Relaxed structures: W4C3

Films of W4C3 with (11-20) faces were cut to different thicknesses. Each has the bulk's composition, and bare surfaces. The in-plane lattice was held at the bulk's, and all atoms relaxed.

W4C3 (R-3m), relaxed in r2SCAN:
{"group": "R-3m", "cell": {"a": 3.022, "c": 29.913}, "sites": [["C", "3a", 0, 0, 0], ["C", "6c", 0, 0, 0.2462], ["W", "6c", 0, 0, 0.1277], ["W", "6c", 0, 0, 0.3749]]}

W4C3 (R-3m), relaxed in r2SCAN+rVV10:
{"group": "R-3m", "cell": {"a": 3.016, "c": 29.869}, "sites": [["C", "3a", 0, 0, 0], ["C", "6c", 0, 0, 0.2462], ["W", "6c", 0, 0, 0.1278], ["W", "6c", 0, 0, 0.375]]}

The (11-20) surface of W4C3 (R-3m), 4.5 Å film, relaxed in r2SCAN:
21
Lattice="10.1237 0.006 0 -0.9053 5.1557 0 0 0 16.0132" pbc="T T F"
C 2.459 1.073 6.378
C -0.453 2.578 6.398
C 6.759 4.089 6.378
W 8.661 0.752 6.679
W 5.944 2.282 6.711
W 3.275 2.88 6.711
W 0.558 4.41 6.679
C 0 0 8.007
W 3.79 0.573 8.007
C 7.284 1.359 8.007
W 0.929 1.866 8.007
W 8.29 3.296 8.007
C 1.934 3.803 8.007
W 5.429 4.589 8.007
W 8.661 0.752 9.334
W 5.944 2.282 9.302
W 3.275 2.88 9.302
W 0.558 4.41 9.334
C 2.459 1.073 9.635
C -0.453 2.578 9.615
C 6.759 4.089 9.635

The (11-20) surface of W4C3 (R-3m), 4.5 Å film, relaxed in PBEsol:
21
Lattice="10.0601 0.0004 0 -0.9024 5.1395 0 0 0 16.0132" pbc="T T F"
C 2.439 1.094 6.39
C -0.451 2.57 6.399
C 6.719 4.046 6.39
W 8.622 0.731 6.68
W 5.893 2.239 6.704
W 3.264 2.9 6.704
W 0.536 4.409 6.68
C 0 0 8.007
W 3.757 0.581 8.007
C 7.229 1.345 8.007
W 0.931 1.872 8.007
W 8.227 3.268 8.007
C 1.929 3.795 8.007
W 5.401 4.559 8.007
W 8.622 0.731 9.333
W 5.893 2.239 9.309
W 3.264 2.9 9.309
W 0.536 4.409 9.333
C 2.439 1.094 9.623
C -0.451 2.57 9.614
C 6.719 4.046 9.623

The (11-20) surface of W4C3 (R-3m), 4.5 Å film, relaxed in r2SCAN+rVV10:
21
Lattice="10.1067 0.0067 0 -0.9034 5.145 0 0 0 16.0132" pbc="T T F"
C 2.455 1.078 6.377
C -0.452 2.573 6.396
C 6.748 4.074 6.377
W 8.649 0.747 6.678
W 5.932 2.267 6.709
W 3.272 2.885 6.709
W 0.555 4.404 6.678
C 0 0 8.007
W 3.784 0.579 8.007
C 7.271 1.352 8.007
W 0.93 1.866 8.007
W 8.274 3.286 8.007
C 1.932 3.8 8.007
W 5.42 4.573 8.007
W 8.649 0.747 9.335
W 5.932 2.267 9.304
W 3.272 2.885 9.304
W 0.555 4.404 9.335
C 2.455 1.078 9.636
C -0.452 2.573 9.617
C 6.748 4.074 9.636

The (11-20) surface of W4C3 (R-3m), 6.0 Å film, relaxed in r2SCAN:
28
Lattice="10.1237 0.006 0 -0.9053 5.1557 0 0 0 17.5198" pbc="T T F"
C 2.423 1.071 6.336
C 6.795 4.091 6.336
C -0.453 2.578 6.386
W 5.921 2.316 6.64
W 3.298 2.846 6.64
W 8.681 0.733 6.738
W 0.538 4.429 6.738
W 0.989 1.871 7.814
W 8.23 3.291 7.814
C 0 0 8.024
W 3.777 0.606 8.009
C 7.23 1.354 7.997
C 1.988 3.807 7.997
W 5.441 4.555 8.009
C 2.441 1.23 9.523
W 5.894 1.978 9.511
C -0.453 2.578 9.496
W 3.324 3.184 9.511
C 6.777 3.932 9.523
W 8.682 0.713 9.706
W 0.536 4.449 9.706
W 0.99 1.851 10.782
W 8.228 3.31 10.782
W 3.75 0.268 10.88
W 5.468 4.894 10.88
C 0 0 11.133
C 7.248 1.513 11.184
C 1.971 3.649 11.184

The (11-20) surface of W4C3 (R-3m), 6.0 Å film, relaxed in PBEsol:
28
Lattice="10.0601 0.0004 0 -0.9024 5.1395 0 0 0 17.5198" pbc="T T F"
C 2.41 1.093 6.352
C -0.451 2.57 6.392
C 6.748 4.046 6.352
W 5.887 2.266 6.649
W 3.27 2.874 6.649
W 8.633 0.715 6.733
W 0.525 4.425 6.733
W 0.979 1.874 7.845
W 8.179 3.265 7.845
C 0 0 8.033
W 3.749 0.61 8.013
C 7.187 1.333 8.005
C 1.97 3.807 8.005
W 5.409 4.53 8.013
C 2.421 1.237 9.515
W 5.86 1.96 9.506
C -0.451 2.57 9.487
W 3.297 3.18 9.506
C 6.736 3.903 9.515
W 8.63 0.696 9.675
W 0.527 4.444 9.675
W 0.976 1.855 10.787
W 8.182 3.285 10.787
W 3.721 0.305 10.871
W 5.436 4.835 10.871
C 0 0 11.128
C 7.199 1.477 11.168
C 1.959 3.663 11.168

The (11-20) surface of W4C3 (R-3m), 6.0 Å film, relaxed in r2SCAN+rVV10:
28
Lattice="10.1067 0.0067 0 -0.9034 5.145 0 0 0 17.5198" pbc="T T F"
C 2.42 1.075 6.336
C 6.783 4.077 6.336
C -0.452 2.573 6.383
W 5.913 2.301 6.642
W 3.29 2.85 6.642
W 8.668 0.729 6.736
W 0.535 4.422 6.736
W 0.987 1.87 7.82
W 8.216 3.282 7.82
C 0 0 8.028
W 3.772 0.61 8.011
C 7.221 1.346 8
C 1.982 3.806 8
W 5.431 4.542 8.011
C 2.434 1.234 9.519
W 5.883 1.969 9.509
C -0.452 2.573 9.491
W 3.321 3.182 9.509
C 6.77 3.918 9.519
W 8.668 0.709 9.699
W 0.535 4.442 9.699
W 0.987 1.85 10.784
W 8.217 3.302 10.784
W 3.742 0.278 10.878
W 5.461 4.874 10.878
C 0 0 11.137
C 7.235 1.504 11.184
C 1.968 3.647 11.184

The (11-20) surface of W4C3 (R-3m), 7.5 Å film, relaxed in r2SCAN:
35
Lattice="10.1237 0.006 0 -0.9053 5.1557 0 0 0 19.0263" pbc="T T F"
C 2.421 1.1 6.32
C -0.453 2.578 6.32
C 6.798 4.062 6.32
W 8.686 0.731 6.662
W 5.975 2.266 6.687
W 3.244 2.896 6.687
W 0.532 4.431 6.662
W 0.972 1.905 7.822
W 8.246 3.257 7.822
C 0 0 7.975
W 3.742 0.651 8.038
C 7.244 1.321 8.003
C 1.975 3.841 8.003
W 5.477 4.511 8.038
W 8.672 0.74 9.513
C 2.376 1.261 9.513
W 5.86 1.96 9.513
C -0.453 2.578 9.513
W 3.359 3.202 9.513
C 6.842 3.901 9.513
W 0.547 4.422 9.513
W 3.742 0.651 10.989
C 7.244 1.321 11.023
C 1.975 3.841 11.023
W 5.477 4.511 10.989
C 0 0 11.052
W 0.972 1.905 11.204
W 8.246 3.257 11.204
W 5.975 2.266 12.34
W 3.244 2.896 12.34
W 8.686 0.731 12.364
W 0.532 4.431 12.364
C 2.421 1.1 12.706
C -0.453 2.578 12.706
C 6.798 4.062 12.706

The (11-20) surface of W4C3 (R-3m), 7.5 Å film, relaxed in PBEsol:
35
Lattice="10.0601 0.0004 0 -0.9024 5.1395 0 0 0 19.0263" pbc="T T F"
C 2.407 1.123 6.341
C -0.451 2.57 6.337
C 6.751 4.017 6.341
W 8.646 0.708 6.67
W 5.928 2.222 6.686
W 3.23 2.918 6.686
W 0.511 4.432 6.67
W 0.959 1.909 7.884
W 8.198 3.231 7.884
C 0 0 7.997
W 3.712 0.643 8.033
C 7.197 1.306 8.004
C 1.961 3.834 8.004
W 5.446 4.497 8.033
W 8.615 0.699 9.513
C 2.384 1.267 9.513
W 5.841 1.948 9.513
C -0.451 2.57 9.513
W 3.317 3.192 9.513
C 6.774 3.873 9.513
W 0.543 4.441 9.513
C 0 0 11.03
W 3.712 0.643 10.994
C 7.197 1.306 11.022
C 1.961 3.834 11.022
W 5.446 4.497 10.994
W 0.959 1.909 11.143
W 8.198 3.231 11.143
W 5.928 2.222 12.341
W 3.23 2.918 12.341
W 8.646 0.708 12.356
W 0.511 4.432 12.356
C 2.407 1.123 12.686
C -0.451 2.57 12.689
C 6.751 4.017 12.686

The (11-20) surface of W4C3 (R-3m), 7.5 Å film, relaxed in r2SCAN+rVV10:
35
Lattice="10.1067 0.0067 0 -0.9034 5.145 0 0 0 19.0263" pbc="T T F"
C 2.418 1.105 6.322
C -0.452 2.573 6.32
C 6.786 4.047 6.322
W 8.675 0.726 6.664
W 5.964 2.252 6.689
W 3.239 2.9 6.689
W 0.529 4.425 6.664
W 0.97 1.904 7.836
W 8.233 3.248 7.836
C 0 0 7.981
W 3.737 0.652 8.039
C 7.232 1.315 8.006
C 1.971 3.837 8.006
W 5.466 4.5 8.039
W 8.658 0.732 9.513
C 2.373 1.262 9.513
W 5.852 1.953 9.513
C -0.452 2.573 9.513
W 3.352 3.198 9.513
C 6.83 3.889 9.513
W 0.545 4.42 9.513
C 0 0 11.046
W 3.737 0.652 10.987
C 7.232 1.315 11.02
C 1.971 3.837 11.02
W 5.466 4.5 10.987
W 0.97 1.904 11.191
W 8.233 3.248 11.191
W 5.964 2.252 12.338
W 3.239 2.9 12.338
W 8.675 0.726 12.363
W 0.529 4.425 12.363
C 2.418 1.105 12.704
C -0.452 2.573 12.706
C 6.786 4.047 12.704
